Magnetic moments of GdMnSb3 (Pbcm)

The starting structure is that of PrVSb3 (Pbcm), with Pr replaced by Gd, and V replaced by Mn.

VASP relaxed the atoms and the lattice in PBE+U, with PBE PAW potentials (Mn_pv, Sb, Gd), a 520 eV cutoff, Gaussian smearing of 0.1 eV, U = 6 eV on Gd f and 2×4×5 k-points along the computed cell's own vectors. The spins are collinear and spin–orbit coupling is left out, so no moment has an orbital part. An atom's moment is the part within a sphere round it, so the atoms' moments needn't add up to the cell's. In a test, such moments on V to Ni lay typically 0.2 to 0.4 μB from measured ordered moments. In a test, a search of spin orders like the one below ended with antiparallel spins for three in four known antiferromagnets, and with parallel ones for seven in eight ferromagnets.

Computing times, on virtual CPUs of a shared Intel Xeon server
Method | k-points | Work | Runs | Total CPU time
PBE+U (VASP) | 2×4×5 | 1 cell of 20 atoms, relaxed | 5 | 38 h
A total includes any relaxation, mostly from another method's geometry, and further runs for band edges, spin states, other properties or references, whose cells and meshes can differ.

The PBE+U formation energy is against the pure elements, each relaxed by the same method, and has no fitted corrections. In a test on known compounds, such values lay typically 0.05 eV per atom from measured enthalpies, and over 0.18 in one case of ten. It doesn't show whether the crystal is stable against other compounds.

The crystal is orthorhombic (Pbcm). Its 20-atom cell in extended XYZ format, in Å:
20
Lattice="12.9043 0 0 0 6.2073 0 0 0 6.0544" pbc="T T T"
Mn 1.208 1.552 0
Mn 11.697 4.655 0
Mn 11.697 4.655 3.027
Mn 1.208 1.552 3.027
Sb 6.429 1.552 0
Sb 6.475 4.655 0
Sb 6.475 4.655 3.027
Sb 6.429 1.552 3.027
Sb 12.072 2.461 4.541
Sb 0.833 3.747 1.514
Sb 0.833 5.564 4.541
Sb 12.072 0.643 1.514
Sb 9.992 6.203 4.541
Sb 2.912 0.004 1.514
Sb 2.912 3.1 4.541
Sb 9.992 3.108 1.514
Gd 8.909 3.086 4.541
Gd 3.995 3.121 1.514
Gd 3.995 6.19 4.541
Gd 8.909 0.018 1.514

Spin moments in μB, in the same order of atoms:
PBE+U: −2.92 −2.92 −2.92 −2.92 −0.03 −0.03 −0.03 −0.03 0.12 0.12 0.12 0.12 0.02 0.02 0.02 0.02 6.91 6.91 6.91 6.91

Net spin moment of the 20-atom cell: PBE+U gives 17.41 μB
Formation energy: PBE+U gives −0.469 eV/atom
Volume: PBE+U gives 24.25 Å³ per atom

In PBE+U the state given has antiparallel spins that don't cancel, and no gap or one of under 0.1 eV. Its spins started with sizes of 4 μB on Mn and 7 μB on Gd. The crystal was first relaxed from a start with the spin of Gd opposed to those of the 3d metals, and two other patterns of signs were then tried at that geometry. The first state is the one given. The nearest other had parallel spins, with a net moment of 39.07 μB for this cell, and lay 11 meV per atom of Gd or Mn above it. An order that wasn't tried may lie lower. The relaxation kept the symmetry of the atoms and their starting spins. Any distortions of under 0.02 Å were then averaged out.